Relaxed structures: SbI3

Hydrostatic pressure was applied to SbI3. The atoms and the lattice relaxed at each pressure.

SbI3 (R-3), at 2 GPa, relaxed in PBE+D3(BJ) (VASP):
{"group": "R-3", "cell": {"a": 7.16, "c": 19.594}, "sites": [["I", "18f", 0.0011, 0.6782, 0.4099], ["Sb", "6c", 0, 0, 0.167]]}

SbI3 (R-3), at 4 GPa, relaxed in PBE+D3(BJ) (VASP):
{"group": "R-3", "cell": {"a": 7.018, "c": 19.166}, "sites": [["I", "18f", 0.0004, 0.6839, 0.5917], ["Sb", "6c", 0, 0, 0.1673]]}

SbI3 (R-3), at 8 GPa, relaxed in PBE+D3(BJ) (VASP):
{"group": "R-3", "cell": {"a": 6.824, "c": 18.641}, "sites": [["I", "18f", 0.0037, 0.3113, 0.5935], ["Sb", "6c", 0, 0, 0.1684]]}
